Relaxed structures: CuFeCl4

Sheets with different numbers of (100) layers were taken from layered CuFeCl4, stacked as in the bulk. Indices refer to the conventional cell of the ordered crystal (C2/m). On the hexagonal axes of the simpler crystal in which Fe and Cu aren't told apart, (100) is of the type {0001}. Each sheet stands free in vacuum, and its atoms and in-plane lattice relaxed.

A sheet of CuFeCl4 (C2/m), 1 layer, spin-polarized, relaxed in rev-vdW-DF2 (VASP):
6
Lattice="6.3389 0 0 0 3.4307 0 0 0 15.848" pbc="T T F"
Cl 2.298 0 6.474
Cl 5.28 1.715 6.67
Cu 0 0 7.924
Fe 3.169 1.715 7.924
Cl 1.059 1.715 9.178
Cl 4.041 0 9.374

A sheet of CuFeCl4 (C2/m), 2 layers, spin-polarized, relaxed in rev-vdW-DF2 (VASP):
12
Lattice="6.3237 0 0 0 3.4328 0 0 0 21.5971" pbc="T T F"
Cl 2.31 0 6.452
Cl 5.305 1.716 6.643
Cu 0.028 0 7.915
Fe 3.192 1.716 7.894
Cl 1.088 1.716 9.173
Cl 4.076 0 9.332
Cl 3.011 1.716 12.265
Cl 5.999 0 12.424
Fe 3.895 0 13.704
Cu 0.735 1.716 13.682
Cl 1.783 0 14.954
Cl 4.778 1.716 15.145
